Relaxed structures: Ag2Br3Cl

In Ag2Br3Cl, every Ag atom was replaced by Cu or Au. Each began in the structure of Ag2Br3Cl, and the atoms and the lattice relaxed within its symmetry.

Ag2Br3Cl (Pm), relaxed in BEEF-vdW (VASP) (doubtful: it relaxed to a cell whose proportions differ from the given one's by over 8%):
{"group": "Pm", "cell": {"a": 7.02, "b": 3.802, "c": 7.676, "beta": 113.56}, "sites": [["Ag", "1a", 0.9999, 0, 0.0004], ["Ag", "1b", 0.5079, 0.5, 0.5006], ["Br", "1a", 0.2479, 0, 0.5021], ["Br", "1a", 0.7678, 0, 0.4988], ["Br", "1b", 0.265, 0.5, 0.0057], ["Cl", "1b", 0.7579, 0.5, 0.9926]]}

Ag2Br3Cl (Pm), relaxed in r2SCAN+D3(BJ) (our DFT code):
{"group": "Pm", "cell": {"a": 6.834, "b": 3.701, "c": 7.016, "beta": 115.86}, "sites": [["Ag", "1a", 0.0002, 0, 0.9998], ["Ag", "1b", 0.5097, 0.5, 0.5047], ["Br", "1a", 0.2463, 0, 0.5071], ["Br", "1a", 0.7697, 0, 0.4947], ["Br", "1b", 0.2674, 0.5, 0.0002], ["Cl", "1b", 0.753, 0.5, 0.9936]]}

Ag2Br3Cl (Pm), relaxed in HSE06+D3(BJ) (our DFT code):
{"group": "Pm", "cell": {"a": 6.608, "b": 3.698, "c": 6.937, "beta": 114.41}, "sites": [["Ag", "1a", 0.9999, 0, 0.0005], ["Ag", "1b", 0.5094, 0.5, 0.5028], ["Br", "1a", 0.2404, 0, 0.5066], ["Br", "1a", 0.7765, 0, 0.495], ["Br", "1b", 0.2738, 0.5, 0.9995], ["Cl", "1b", 0.7465, 0.5, 0.9958]]}

Ag2Br3Cl (Pm), relaxed in rev-vdW-DF2 (CP2K):
{"group": "Pm", "cell": {"a": 6.838, "b": 3.743, "c": 7.01, "beta": 115.84}, "sites": [["Ag", "1a", 0.9997, 0, 0.0003], ["Ag", "1b", 0.5099, 0.5, 0.5044], ["Br", "1a", 0.2439, 0, 0.5074], ["Br", "1a", 0.7723, 0, 0.4941], ["Br", "1b", 0.27, 0.5, 0.9998], ["Cl", "1b", 0.7506, 0.5, 0.9943]]}

Cu2Br3Cl (Pm), spin-polarized, relaxed in BEEF-vdW (VASP) (doubtful: it relaxed to a cell whose proportions differ from the given one's by over 8%):
{"group": "Pm", "cell": {"a": 7.159, "b": 3.485, "c": 7.672, "beta": 115.83}, "sites": [["Br", "1a", 0.2755, 0, 0.51], ["Br", "1a", 0.7414, 0, 0.4889], ["Br", "1b", 0.2391, 0.5, 0.9996], ["Cl", "1b", 0.7848, 0.5, 0.0031], ["Cu", "1a", 0.9989, 0, 0.003], ["Cu", "1b", 0.5066, 0.5, 0.4956]]}

Cu2Br3Cl (Pm), spin-polarized, relaxed in r2SCAN+D3(BJ) (our DFT code) (doubtful):
{"group": "Pm", "cell": {"a": 6.834, "b": 3.452, "c": 7.018, "beta": 117.96}, "sites": [["Br", "1a", 0.2515, 0, 0.7357], ["Br", "1a", 0.761, 0, 0.2823], ["Br", "1b", 0.2438, 0.5, 0.2324], ["Cl", "1b", 0.782, 0.5, 0.7903], ["Cu", "1a", 0.0002, 0, 0.9987], ["Cu", "1b", 0.0076, 0.5, 0.5071]]}

Cu2Br3Cl (Pm), spin-polarized, relaxed in HSE06+D3(BJ) (our DFT code) (doubtful):
{"group": "Pm", "cell": {"a": 6.764, "b": 3.436, "c": 6.959, "beta": 118.25}, "sites": [["Br", "1a", 0.2547, 0, 0.7398], ["Br", "1a", 0.759, 0, 0.2782], ["Br", "1b", 0.2464, 0.5, 0.236], ["Cl", "1b", 0.7781, 0.5, 0.7864], ["Cu", "1a", 0.9992, 0, 0.9992], ["Cu", "1b", 0.0088, 0.5, 0.5068]]}

Au2Br3Cl (Pm), relaxed in HSE06+D3(BJ) (our DFT code):
{"group": "Pm", "cell": {"a": 6.652, "b": 3.693, "c": 7.18, "beta": 112.94}, "sites": [["Au", "1a", 0.9956, 0, 0.001], ["Au", "1b", 0.5131, 0.5, 0.4995], ["Br", "1a", 0.2583, 0, 0.5171], ["Br", "1a", 0.7684, 0, 0.4837], ["Br", "1b", 0.2531, 0.5, 0.9878], ["Cl", "1b", 0.7579, 0.5, 0.0111]]}

Au2Br3Cl (Pm), relaxed in rev-vdW-DF2 (CP2K):
{"group": "Pm", "cell": {"a": 6.824, "b": 3.744, "c": 7.346, "beta": 114.67}, "sites": [["Au", "1a", 0.9944, 0, 0.001], ["Au", "1b", 0.5138, 0.5, 0.4995], ["Br", "1a", 0.2648, 0, 0.5217], ["Br", "1a", 0.7634, 0, 0.4788], ["Br", "1b", 0.2475, 0.5, 0.9845], ["Cl", "1b", 0.7626, 0.5, 0.0146]]}

Cu2Br3Cl (Pm), held on the lattice of Ag2Br3Cl, spin-polarized, relaxed in rVV10 (our DFT code):
{"group": "Pm", "cell": {"a": 6.826, "b": 3.786, "c": 6.983, "beta": 115.03}, "sites": [["Br", "1a", 0.271, 0, 0.5132], ["Br", "1a", 0.7456, 0, 0.4936], ["Br", "1b", 0.2458, 0.5, 0.0002], ["Cl", "1b", 0.7794, 0.5, 0.9963], ["Cu", "1a", 0.998, 0, 0.9967], ["Cu", "1b", 0.5066, 0.5, 0.5003]]}

Cu2Br3Cl (Pm), held on the lattice of Ag2Br3Cl, spin-polarized, relaxed in BEEF-vdW (VASP) (doubtful):
{"group": "Pm", "cell": {"a": 7.019, "b": 3.802, "c": 7.677, "beta": 113.73}, "sites": [["Br", "1a", 0.282, 0, 0.5131], ["Br", "1a", 0.7347, 0, 0.4876], ["Br", "1b", 0.2346, 0.5, 0.998], ["Cl", "1b", 0.7891, 0.5, 0.002], ["Cu", "1a", 0.9985, 0, 0.0006], ["Cu", "1b", 0.5075, 0.5, 0.4988]]}

Cu2Br3Cl (Pm), held on the lattice of Ag2Br3Cl, spin-polarized, relaxed in r2SCAN+D3(BJ) (our DFT code) (doubtful):
{"group": "Pm", "cell": {"a": 6.834, "b": 3.701, "c": 7.016, "beta": 115.85}, "sites": [["Br", "1a", 0.273, 0, 0.5083], ["Br", "1a", 0.7437, 0, 0.5009], ["Br", "1b", 0.2414, 0.5, 0.9993], ["Cl", "1b", 0.7829, 0.5, 0.9945], ["Cu", "1a", 0.9981, 0, 0.9938], ["Cu", "1b", 0.5073, 0.5, 0.5034]]}

Cu2Br3Cl (Pm), held on the lattice of Ag2Br3Cl, spin-polarized, relaxed in HSE06+D3(BJ) (our DFT code) (doubtful):
{"group": "Pm", "cell": {"a": 6.609, "b": 3.698, "c": 6.937, "beta": 114.41}, "sites": [["Br", "1a", 0.2629, 0, 0.5012], ["Br", "1a", 0.7499, 0, 0.5033], ["Br", "1b", 0.2496, 0.5, 0.0003], ["Cl", "1b", 0.7785, 0.5, 0.9983], ["Cu", "1a", 0.0006, 0, 0.9985], ["Cu", "1b", 0.5048, 0.5, 0.4986]]}
